Relaxed structures: MgNiO2

In MgNiO2, every Ni atom was replaced by Fe or Zn. Each began in the structure of MgNiO2, and the atoms and the lattice relaxed within its symmetry.

MgNiO2 (I41/amd), spin-polarized, not the ground state, relaxed in r2SCAN (our DFT code):
{"group": "I4_1/amd", "origin": 2, "cell": {"a": 4.194, "c": 8.365}, "sites": [["Mg", "4b", 0, 0.25, 0.375], ["Ni", "4a", 0, 0.25, 0.875], ["O", "8e", 0, 0.25, 0.1255]]}

MgNiO2 (I41/amd), spin-polarized, not the ground state, relaxed in AM05 (VASP) (doubtful):
{"group": "I4_1/amd", "origin": 2, "cell": {"a": 4.153, "c": 8.336}, "sites": [["Mg", "4b", 0, 0.25, 0.375], ["Ni", "4a", 0, 0.25, 0.875], ["O", "8e", 0, 0.25, 0.1237]]}

MgNiO2 (I41/amd), spin-polarized, not the ground state, relaxed in OFR2 (VASP):
{"group": "I4_1/amd", "origin": 2, "cell": {"a": 4.18, "c": 8.338}, "sites": [["Mg", "4b", 0, 0.25, 0.375], ["Ni", "4a", 0, 0.25, 0.875], ["O", "8e", 0, 0.25, 0.1253]]}

MgNiO2 (I41/amd), spin-polarized, not the ground state, relaxed in HSEsol (our DFT code):
{"group": "I4_1/amd", "origin": 2, "cell": {"a": 4.157, "c": 8.293}, "sites": [["Mg", "4b", 0, 0.25, 0.375], ["Ni", "4a", 0, 0.25, 0.875], ["O", "8e", 0, 0.25, 0.1248]]}

MgFeO2 (I41/amd), spin-polarized, relaxed in PBEsol (our DFT code):
{"group": "I4_1/amd", "origin": 2, "cell": {"a": 4.204, "c": 8.545}, "sites": [["Fe", "4a", 0, 0.25, 0.875], ["Mg", "4b", 0, 0.25, 0.375], ["O", "8e", 0, 0.25, 0.1332]]}

MgFeO2 (I41/amd), spin-polarized, relaxed in AM05 (VASP):
{"group": "I4_1/amd", "origin": 2, "cell": {"a": 4.208, "c": 8.541}, "sites": [["Fe", "4a", 0, 0.25, 0.875], ["Mg", "4b", 0, 0.25, 0.375], ["O", "8e", 0, 0.25, 0.1333]]}

MgFeO2 (I41/amd), spin-polarized, relaxed in OFR2 (VASP):
{"group": "I4_1/amd", "origin": 2, "cell": {"a": 4.205, "c": 8.533}, "sites": [["Fe", "4a", 0, 0.25, 0.875], ["Mg", "4b", 0, 0.25, 0.375], ["O", "8e", 0, 0.25, 0.1341]]}

MgZnO2 (I41/amd), relaxed in OFR2 (VASP):
{"group": "I4_1/amd", "origin": 2, "cell": {"a": 4.226, "c": 8.512}, "sites": [["Mg", "4b", 0, 0.25, 0.375], ["O", "8e", 0, 0.25, 0.1296], ["Zn", "4a", 0, 0.25, 0.875]]}

MgZnO2 (I41/amd), relaxed in HSE06 (our DFT code):
{"group": "I4_1/amd", "origin": 2, "cell": {"a": 4.231, "c": 8.511}, "sites": [["Mg", "4b", 0, 0.25, 0.375], ["O", "8e", 0, 0.25, 0.1291], ["Zn", "4a", 0, 0.25, 0.875]]}

MgZnO2 (I41/amd), relaxed in HSEsol (our DFT code):
{"group": "I4_1/amd", "origin": 2, "cell": {"a": 4.198, "c": 8.431}, "sites": [["Mg", "4b", 0, 0.25, 0.375], ["O", "8e", 0, 0.25, 0.1283], ["Zn", "4a", 0, 0.25, 0.875]]}

MgZnO2 (I41/amd), held on the lattice of MgNiO2, relaxed in r2SCAN (our DFT code):
{"group": "I4_1/amd", "origin": 2, "cell": {"a": 4.194, "c": 8.365}, "sites": [["Mg", "4b", 0, 0.25, 0.375], ["O", "8e", 0, 0.25, 0.1288], ["Zn", "4a", 0, 0.25, 0.875]]}

MgZnO2 (I41/amd), held on the lattice of MgNiO2, relaxed in PBEsol (our DFT code):
{"group": "I4_1/amd", "origin": 2, "cell": {"a": 4.164, "c": 8.375}, "sites": [["Mg", "4b", 0, 0.25, 0.375], ["O", "8e", 0, 0.25, 0.1288], ["Zn", "4a", 0, 0.25, 0.875]]}

MgZnO2 (I41/amd), held on the lattice of MgNiO2, relaxed in OFR2 (VASP):
{"group": "I4_1/amd", "origin": 2, "cell": {"a": 4.18, "c": 8.338}, "sites": [["Mg", "4b", 0, 0.25, 0.375], ["O", "8e", 0, 0.25, 0.1295], ["Zn", "4a", 0, 0.25, 0.875]]}

MgZnO2 (I41/amd), held on the lattice of MgNiO2, relaxed in HSE06 (our DFT code):
{"group": "I4_1/amd", "origin": 2, "cell": {"a": 4.194, "c": 8.367}, "sites": [["Mg", "4b", 0, 0.25, 0.375], ["O", "8e", 0, 0.25, 0.129], ["Zn", "4a", 0, 0.25, 0.875]]}

MgZnO2 (I41/amd), held on the lattice of MgNiO2, relaxed in HSEsol (our DFT code):
{"group": "I4_1/amd", "origin": 2, "cell": {"a": 4.157, "c": 8.294}, "sites": [["Mg", "4b", 0, 0.25, 0.375], ["O", "8e", 0, 0.25, 0.1284], ["Zn", "4a", 0, 0.25, 0.875]]}
